Computed properties of SrCaAu4Sn4 (P4mm)

This crystal was modelled from SrAu2Sn2 (P4/nmm) by making a 1 + 1 superlattice of Sr and La (001) planes, then replacing La by Ca.

PBEsol: plane-wave DFT (VASP), gave the structure
PET-OMat-S: machine-learned potential, relaxed for itself
r2SCAN: meta-GGA DFT (VASP), relaxed for itself

Computing times, on virtual CPUs of a shared AMD EPYC server
Method | k-points | One run
PBEsol (VASP) | 7×7×3 | 60 s on 6 CPUs
r2SCAN (VASP) | 7×7×3 | 73 s on 16 CPUs
TM (VASP) | 7×7×3 | 38 min on 2 CPUs
PET-OMat-S | n/a | under 1 s on 1 CPU
One run is the wall time to compute the 10-atom cell from scratch, at fixed geometry with those k-points, plus any analysis of its bands, orbitals and charges, which differs between methods.

A machine-learned potential finds that this structure, once disturbed, distorts and gains at least 8 meV per atom. In a related crystal, the density of states at E_F still moved on a denser k-mesh. The density of states is a broadened average over interpolated bands, and can be 20% or more from the value at the Fermi level itself. A review of the runs doubts the density of states, as the k-mesh, or the interpolation on it, may be too coarse.

The crystal is tetragonal, P4mm (No. 99), with a = 4.586 Å, c = 11.480 Å. Its sites are Ca 1b (1/2, 1/2, 0.2307); Sr 1a (0, 0, 0.7607); Sn 2c (0, 1/2, 0.4983), 1b (1/2, 1/2, 0.8719), 1a (0, 0, 0.1327); Au 2c (0, 1/2, 0.0030), 1b (1/2, 1/2, 0.6406), 1a (0, 0, 0.3609).

Property | Method and value
Formation energy (eV/atom) | PBEsol gives −0.553, PET-OMat-S gives −0.533, r2SCAN gives −0.546
Volume per atom (Å³) | PBEsol gives 24.15, PET-OMat-S gives 25.64, r2SCAN gives 24.70
Density of states at E_F (states/eV per atom) | PBEsol gives 0.40, r2SCAN gives 0.38

It has no band gap in PBEsol.

At 0 K, PET-OMat-S finds it unstable, with imaginary vibration at the zone centre (down to 26i cm⁻¹).